Relaxed structures: Cd4STe3

In Cd4STe3, every Cd atom was replaced by Zn or Hg. Each began in the structure of Cd4STe3, and the atoms and the lattice relaxed within its symmetry.

Cd4STe3 (R3m), relaxed in PBEsol+D3(BJ) (VASP):
{"group": "R3m", "cell": {"a": 4.42, "c": 43.407}, "sites": [["Cd", "3a", 0, 0, 0.2438], ["Cd", "3a", 0, 0, 0.5061], ["Cd", "3a", 0, 0, 0.7517], ["Cd", "3a", 0, 0, 0.9978], ["S", "3a", 0, 0, 0.1862], ["Te", "3a", 0, 0, 0.442], ["Te", "3a", 0, 0, 0.6881], ["Te", "3a", 0, 0, 0.9342]]}

Cd4STe3 (R3m), relaxed in LDA (CP2K):
{"group": "R3m", "cell": {"a": 4.447, "c": 43.61}, "sites": [["Cd", "3a", 0, 0, 0.2441], ["Cd", "3a", 0, 0, 0.5059], ["Cd", "3a", 0, 0, 0.7518], ["Cd", "3a", 0, 0, 0.9979], ["S", "3a", 0, 0, 0.1865], ["Te", "3a", 0, 0, 0.4418], ["Te", "3a", 0, 0, 0.688], ["Te", "3a", 0, 0, 0.9342]]}

Zn4STe3 (R3m), relaxed in PBEsol+D3(BJ) (VASP):
{"group": "R3m", "cell": {"a": 4.127, "c": 40.379}, "sites": [["S", "3a", 0, 0, 0.8132], ["Te", "3a", 0, 0, 0.066], ["Te", "3a", 0, 0, 0.3121], ["Te", "3a", 0, 0, 0.5583], ["Zn", "3a", 0, 0, 0.0021], ["Zn", "3a", 0, 0, 0.2482], ["Zn", "3a", 0, 0, 0.4939], ["Zn", "3a", 0, 0, 0.7563]]}

Zn4STe3 (R3m), relaxed in LDA (CP2K):
{"group": "R3m", "cell": {"a": 4.145, "c": 40.514}, "sites": [["S", "3a", 0, 0, 0.813], ["Te", "3a", 0, 0, 0.0661], ["Te", "3a", 0, 0, 0.3122], ["Te", "3a", 0, 0, 0.5584], ["Zn", "3a", 0, 0, 0.0021], ["Zn", "3a", 0, 0, 0.2482], ["Zn", "3a", 0, 0, 0.494], ["Zn", "3a", 0, 0, 0.7562]]}

Hg4STe3 (R3m), relaxed in LDA (CP2K):
{"group": "R3m", "cell": {"a": 4.467, "c": 43.782}, "sites": [["Hg", "3a", 0, 0, 0.0023], ["Hg", "3a", 0, 0, 0.2484], ["Hg", "3a", 0, 0, 0.4939], ["Hg", "3a", 0, 0, 0.756], ["S", "3a", 0, 0, 0.8135], ["Te", "3a", 0, 0, 0.0657], ["Te", "3a", 0, 0, 0.3119], ["Te", "3a", 0, 0, 0.5583]]}

Hg4STe3 (R3m), held on the lattice of Cd4STe3, relaxed in r2SCAN (our DFT code):
{"group": "R3m", "cell": {"a": 4.517, "c": 44.312}, "sites": [["Hg", "3a", 0, 0, 0.2444], ["Hg", "3a", 0, 0, 0.5056], ["Hg", "3a", 0, 0, 0.7515], ["Hg", "3a", 0, 0, 0.9978], ["S", "3a", 0, 0, 0.1867], ["Te", "3a", 0, 0, 0.4416], ["Te", "3a", 0, 0, 0.6881], ["Te", "3a", 0, 0, 0.9344]]}

Hg4STe3 (R3m), held on the lattice of Cd4STe3, relaxed in PBEsol (our DFT code):
{"group": "R3m", "cell": {"a": 4.472, "c": 43.868}, "sites": [["Hg", "3a", 0, 0, 0.0022], ["Hg", "3a", 0, 0, 0.2485], ["Hg", "3a", 0, 0, 0.4942], ["Hg", "3a", 0, 0, 0.7558], ["S", "3a", 0, 0, 0.8135], ["Te", "3a", 0, 0, 0.0655], ["Te", "3a", 0, 0, 0.3119], ["Te", "3a", 0, 0, 0.5584]]}

Hg4STe3 (R3m), held on the lattice of Cd4STe3, relaxed in LDA (CP2K):
{"group": "R3m", "cell": {"a": 4.448, "c": 43.601}, "sites": [["Hg", "3a", 0, 0, 0.0023], ["Hg", "3a", 0, 0, 0.2484], ["Hg", "3a", 0, 0, 0.4938], ["Hg", "3a", 0, 0, 0.756], ["S", "3a", 0, 0, 0.8137], ["Te", "3a", 0, 0, 0.0657], ["Te", "3a", 0, 0, 0.3119], ["Te", "3a", 0, 0, 0.5582]]}
